Relaxed structures: CoPd7

In CoPd7, every Pd atom was replaced by Li, Ag or Au. Each began in the structure of CoPd7, and the atoms and the lattice relaxed within its symmetry.

CoPd7 (Fm-3m), spin-polarized, relaxed in HSE12 (our DFT code):
{"group": "Fm-3m", "cell": {"a": 7.792}, "sites": [["Co", "4a", 0, 0, 0], ["Pd", "4b", 0, 0, 0.5], ["Pd", "24d", 0, 0.25, 0.25]]}

CoLi7 (Fm-3m), spin-polarized, not the ground state, relaxed in r2SCAN (our DFT code) (doubtful):
{"group": "Fm-3m", "cell": {"a": 8.274}, "sites": [["Co", "4a", 0, 0, 0], ["Li", "4b", 0, 0, 0.5], ["Li", "24d", 0, 0.25, 0.25]]}

CoLi7 (Fm-3m), spin-polarized, not the ground state, relaxed in HSE06 (our DFT code) (doubtful):
{"group": "Fm-3m", "cell": {"a": 8.323}, "sites": [["Co", "4a", 0, 0, 0], ["Li", "4b", 0, 0, 0.5], ["Li", "24d", 0, 0.25, 0.25]]}

CoLi7 (Fm-3m), spin-polarized, not the ground state, relaxed in HSE12 (our DFT code) (doubtful):
{"group": "Fm-3m", "cell": {"a": 8.348}, "sites": [["Co", "4a", 0, 0, 0], ["Li", "4b", 0, 0, 0.5], ["Li", "24d", 0, 0.25, 0.25]]}

CoAg7 (Fm-3m), spin-polarized, not the ground state, relaxed in HSE12 (our DFT code):
{"group": "Fm-3m", "cell": {"a": 8.202}, "sites": [["Ag", "4b", 0, 0, 0.5], ["Ag", "24d", 0, 0.25, 0.25], ["Co", "4a", 0, 0, 0]]}

CoAu7 (Fm-3m), spin-polarized, not the ground state, relaxed in WC (Quantum ESPRESSO):
{"group": "Fm-3m", "cell": {"a": 8.087}, "sites": [["Au", "4b", 0, 0, 0.5], ["Au", "24d", 0, 0.25, 0.25], ["Co", "4a", 0, 0, 0]]}

CoAu7 (Fm-3m), spin-polarized, not the ground state, relaxed in HSE06 (our DFT code):
{"group": "Fm-3m", "cell": {"a": 8.181}, "sites": [["Au", "4b", 0, 0, 0.5], ["Au", "24d", 0, 0.25, 0.25], ["Co", "4a", 0, 0, 0]]}

CoAu7 (Fm-3m), spin-polarized, not the ground state, relaxed in HSE12 (our DFT code):
{"group": "Fm-3m", "cell": {"a": 8.183}, "sites": [["Au", "4b", 0, 0, 0.5], ["Au", "24d", 0, 0.25, 0.25], ["Co", "4a", 0, 0, 0]]}

CoAg7 (Fm-3m), held on the lattice of CoPd7, spin-polarized, relaxed in PBEsol (our DFT code):
{"group": "Fm-3m", "cell": {"a": 7.684}, "sites": [["Ag", "4b", 0, 0, 0.5], ["Ag", "24d", 0, 0.25, 0.25], ["Co", "4a", 0, 0, 0]]}

CoAg7 (Fm-3m), held on the lattice of CoPd7, spin-polarized, relaxed in r2SCAN (our DFT code) (doubtful):
{"group": "Fm-3m", "cell": {"a": 7.766}, "sites": [["Ag", "4b", 0, 0, 0.5], ["Ag", "24d", 0, 0.25, 0.25], ["Co", "4a", 0, 0, 0]]}

CoAg7 (Fm-3m), held on the lattice of CoPd7, spin-polarized, relaxed in HSE06 (our DFT code) (doubtful):
{"group": "Fm-3m", "cell": {"a": 7.791}, "sites": [["Ag", "4b", 0, 0, 0.5], ["Ag", "24d", 0, 0.25, 0.25], ["Co", "4a", 0, 0, 0]]}

CoAg7 (Fm-3m), held on the lattice of CoPd7, spin-polarized, relaxed in HSE12 (our DFT code) (doubtful):
{"group": "Fm-3m", "cell": {"a": 7.792}, "sites": [["Ag", "4b", 0, 0, 0.5], ["Ag", "24d", 0, 0.25, 0.25], ["Co", "4a", 0, 0, 0]]}
